Relaxed structures: Sc2GaAlS6

One point defect at a time was put into Sc2GaAlS6: S vacancy (site 2 of 2); Ga-on-Sc antisite (site 1 of 2); Sc vacancy (site 2 of 2). The perfect cell has 30 atoms. Its lattice was held, and the atoms relaxed.

A neutral S vacancy (site 2 of 2) in Sc2GaAlS6 (R3), 30-atom cell, relaxed in PBEsol (VASP):
29
Lattice="-3.1453 5.4478 0 3.1453 5.4478 0 0 0 -16.7737" pbc="T T T"
Al 0.086 3.596 -16.536
S 0.95 5.469 -15.414
S -1.886 7.339 -15.43
S 1.176 8.855 -15.423
Sc -3.066 5.391 -14.321
Ga 0.045 7.18 -13.499
S -0.926 1.604 -12.637
S -1.174 5.404 -12.617
S -0.876 9.162 -12.624
Sc 0.09 3.559 -11.256
Al -3.136 5.438 -11.001
S -1.97 3.773 -9.815
S 1.112 5.297 -9.809
S 0.861 1.731 -9.743
Sc 0.009 7.322 -8.848
Ga -0.518 4.259 -7.538
S 1.726 7.346 -6.959
S -1.127 8.795 -7.011
Sc 2.883 5.424 -5.853
Al -0.012 7.487 -5.329
S 0.984 5.599 -4.336
S -2.101 7.022 -4.333
S 0.882 9.285 -4.215
Sc 0.072 3.585 -3.179
Ga -2.988 5.395 -2.321
S -0.832 1.892 -1.488
S 1.972 3.654 -1.471
S -0.881 5.198 -1.416
Sc 0.089 7.239 -0.194

A neutral Ga-on-Sc antisite (site 1 of 2) in Sc2GaAlS6 (R3), 30-atom cell, relaxed in PBEsol (VASP):
30
Lattice="-3.1453 5.4478 0 3.1453 5.4478 0 0 0 -16.7737" pbc="T T T"
Al 0 3.632 -16.566
S 0.863 5.511 -15.388
S -1.95 7.393 -15.388
S 1.087 8.888 -15.388
Sc 0 0 -14.313
Ga 0 7.264 -13.61
S -1.247 5.525 -12.568
S 2.13 7.053 -12.568
S -0.882 9.213 -12.568
Sc 0 3.632 -11.394
Al 0 0 -10.93
S 0.863 1.883 -9.764
S -1.946 3.759 -9.764
S 1.083 5.254 -9.764
Sc 0 7.264 -8.706
Ga 0 3.632 -7.97
S -0.945 5.586 -6.956
S 1.925 7.285 -6.956
S -0.981 8.921 -6.956
Ga 0 0 -5.831
Al 0 7.264 -5.341
S 1.259 5.567 -4.251
S -2.098 7.022 -4.251
S 0.84 9.202 -4.251
Sc 0 3.632 -3.178
Ga 0 0 -2.462
S -0.893 1.96 -1.427
S 1.894 3.695 -1.427
S -1.002 5.241 -1.427
Sc 0 7.264 -0.236

A neutral Sc vacancy (site 2 of 2) in Sc2GaAlS6 (R3), 30-atom cell, spin-polarized, relaxed in PBEsol (VASP):
29
Lattice="-3.1453 5.4478 0 3.1453 5.4478 0 0 0 -16.7737" pbc="T T T"
Al 0 3.632 -16.344
S 0.97 5.505 -15.335
S -2.008 7.303 -15.335
S 1.038 8.983 -15.335
Ga 0 7.264 -13.75
S -1.185 5.516 -12.609
S 2.107 7.111 -12.609
S -0.921 9.164 -12.609
Sc 0 3.632 -11.422
Al 0 0 -11.203
S 0.862 1.831 -9.847
S -1.991 3.786 -9.847
S 1.129 5.279 -9.847
Sc 0 7.264 -8.778
Ga 0 3.632 -8.048
S -0.899 5.578 -7.035
S 1.909 7.328 -7.035
S -1.01 8.885 -7.035
Sc 0 0 -5.785
Al 0 7.264 -5.365
S 1.179 5.574 -4.204
S -2.052 7.088 -4.204
S 0.874 9.129 -4.204
Sc 0 3.632 -3.075
Ga 0 0 -2.278
S -0.896 1.949 -1.352
S 1.905 3.697 -1.352
S -1.009 5.249 -1.352
Sc 0 7.264 -0.091
